Crystal record: V2B (I4/mcm)

This crystal was built from Cr2B (I4/mcm) by replacing Cr by V.

How was it computed?
We optimised the atoms and lattice with plane-wave r2SCAN in our DFT code, keeping the symmetry. For comparison we relaxed it with the hybrid HSE06 (our DFT code) and PBEsol (our DFT code).

Computing times, on virtual CPUs of a shared AMD EPYC server
Method | k-points | One run
r2SCAN (our DFT code) | 12×12×12 | 54 s on 1 CPU
PBEsol (our DFT code) | 12×12×12 | 27 s on 1 CPU
LAK (VASP) | 12×12×12 | not given
rMS-RPBEl (VASP) | 12×12×12 | not given
HSE06 (our DFT code) | 10×10×10 | 33 s on 6 CPUs
RPA@r2SCAN (VASP) | n/a | not given
PBEsol+DMFT (w2dynamics) | 16×16×16 | not given
One run is the wall time to compute the 6-atom cell from scratch, at fixed geometry with those k-points, plus any analysis of its bands, orbitals and charges, which differs between methods. The RPA's time for a cell covers about twenty starts of its program, on the primitive cell and several k-meshes, which count as one run. DMFT's k-points and times are for primitive cells, which can have fewer atoms, and one run covers its bands and all the iterations of its loop.

A machine-learned potential finds that this structure, once disturbed, distorts and gains at least 21 meV per atom. HSE06 tends to make a metal's bands too wide and its moments too large, so a GGA is often nearer to measurement. The density of states is a broadened average over interpolated bands, and can be 20% or more from the value at the Fermi level itself.

Where are the atoms?
The crystal is tetragonal (I4/mcm). Its primitive cell in POSCAR format:
V2B
1.0
-2.6631 2.6631 2.2002
2.6631 -2.6631 2.2002
2.6631 2.6631 -2.2002
B V
2 4
Direct
0.25 0.25 0
0.75 0.75 0
0.6646 0.1646 0.8292
0.3354 0.8354 0.1708
0.1646 0.3354 0.5
0.8354 0.6646 0.5

What does the calculation predict?
Property | r2SCAN | HSE06 | PBEsol
Formation energy (eV/atom) | −0.610 | −0.678 | −0.597
Volume per atom (Å³) | 10.40 | 10.22 | 10.23
Bulk modulus (GPa) | n/a | n/a | 258
Density of states within 0.4 eV of E_F (states/eV per atom) | 0.56 | 0.41 | 0.59
Shear modulus (GPa) | n/a | n/a | 204
Debye temperature from elasticity (K) | n/a | n/a | 874

It has no band gap in r2SCAN, and the states at the Fermi level are mainly V d. It has none in HSE06 either. The machine-learned potential PET-OMat-S disagrees on the shear modulus, giving 143 GPa. Dynamical mean-field theory (PBEsol+DMFT in w2dynamics; U = 4.9 eV and J = 0.64 eV on V d) describes the paramagnet at 600 K. Such results depend on U and J. The paramagnet is a Fermi liquid. It has a mass enhancement of 1.2 and no large unscreened d moment.

What is known of its stability?
At 0 K, r2SCAN finds it unstable, with imaginary vibration at the zone centre (down to 213i cm⁻¹). The RPA's numerical error is about 5 meV per atom in a crystal with a clear gap and 15 in one without, or at times three times that, so it doesn't resolve smaller differences. In RPA@r2SCAN (VASP), at the r2SCAN geometry, this crystal's formation energy from the elements is −0.569 eV/atom.